Triclinic CoRh3Sb8 from first principles

This crystal was modelled from RhSb2 (P21/c) by replacing 25% of the Rh by Co in an ordered pattern.

How was it computed?
r2SCAN: meta-GGA DFT (VASP), gave the structure
PBEsol: plane-wave DFT (VASP), relaxed for itself
PET-OMat-S: machine-learned potential, relaxed for itself

Computing times, on virtual CPUs of a shared AMD EPYC server
Method | k-points | One run
r2SCAN (VASP) | 5×5×5 | 4.4 min on 16 CPUs
PBEsol (VASP) | 5×5×5 | 3 min on 6 CPUs
HSE06 (VASP) | 3×3×3 | 18 min on 16 CPUs
PET-OMat-S | n/a | under 1 s on 1 CPU
One run is the wall time to compute the 12-atom cell from scratch, at fixed geometry with those k-points, plus any analysis of its bands, orbitals and charges, which differs between methods.

The properties listed below are for a state with no moment on Co.

What does the calculation predict?
Formation energy (eV/atom): r2SCAN gives −0.406, PBEsol gives −0.417, PET-OMat-S gives −0.363
Volume per atom (Å³): r2SCAN gives 21.65, PBEsol gives 21.13, PET-OMat-S gives 22.02
Bulk modulus (GPa): PET-OMat-S gives 102

It has no band gap in r2SCAN.

What is known of its stability?
At 0 K, PET-OMat-S finds no imaginary vibration at the zone centre. Its r2SCAN energy of mixing from RhSb2 and CoSb2 in the P21/c structure is +7 meV/atom.

Where are the atoms?
Triclinic, P1 (No. 1), with a = 6.550 Å, b = 6.622 Å, c = 6.687 Å, α = 63.6°, β = 90.0°, γ = 90.0°
Co (0.501, 0.770, 0.716)
Rh (0.501, 0.231, 0.283), (0.000, 0.228, 0.785), (0.000, 0.771, 0.214)
Sb (0.636, 0.841, 0.337), (0.364, 0.145, 0.676), (0.138, 0.156, 0.174), (0.854, 0.843, 0.825), (0.143, 0.652, 0.631), (0.864, 0.350, 0.371), (0.634, 0.357, 0.866), (0.366, 0.655, 0.121)

Co has 6 Sb at 2.52 to 2.62 Å.